NaGe2 (P-3m1)

NaGe2 was modelled from SrGe2 (P-3m1) by replacing Sr by Na.

Method
The geometry is from PBE (GPAW, 500 eV cutoff) under symmetry constraints. Values from the machine-learned potential PET-OMAD-S, r2SCAN (VASP) and PBE+D3(BJ) (VASP) follow a separate relaxation.

Computing times, on virtual CPUs of a shared server
Method | k-points | One run
PBE (GPAW) | 11×11×7 | 48 s on 2 CPUs
PBE+D3(BJ) (VASP) | 11×11×7 | not given
r2SCAN (VASP) | 11×11×7 | not given
PET-OMAD-S | n/a | under 1 s on 1 CPU
One run is the wall time to compute the 3-atom cell from scratch, at fixed geometry with those k-points, plus any analysis of its bands, orbitals and charges, which differs between methods.

The density of states is a broadened average over interpolated bands, and can be 20% or more from the value at the Fermi level itself. The Fermi velocity is from interpolated bands, which at times puts it 10 to 20% too low.

Properties
Property | PBE | PET-OMAD-S | r2SCAN | PBE+D3(BJ)
Formation energy (eV/atom) | −0.031 | −0.056 | −0.067 | −0.052
Volume per atom (Å³) | 24.40 | 23.40 | 23.28 | 22.96
Bulk modulus (GPa) | 31 | 32 | n/a | n/a
Density of states at E_F (states/eV per atom) | 0.47 | n/a | 0.42 | 0.45
Shear modulus (GPa) | 15 | 15 | n/a | n/a
Debye temperature from elasticity (K) | 229 | 228 | n/a | n/a
Highest phonon at Γ (cm⁻¹) | 243 | 244 | n/a | 251
Mean Fermi velocity (10⁵ m/s) | 5.0 | n/a | 5.1 | 5.0

It has no band gap in PBE, and the states at the Fermi level are mainly Ge p.

Stability
At 0 K, PBE finds no imaginary vibration at the zone centre.

Structure
The crystal is trigonal (P-3m1). Its primitive cell in fractional coordinates:
a, b, c = 4.067, 4.067, 5.109 Å; α, β, γ = 90°, 90°, 120°
Ge 0.3333 0.6667 0.5875
Ge 0.6667 0.3333 0.4125
Na 0 0 0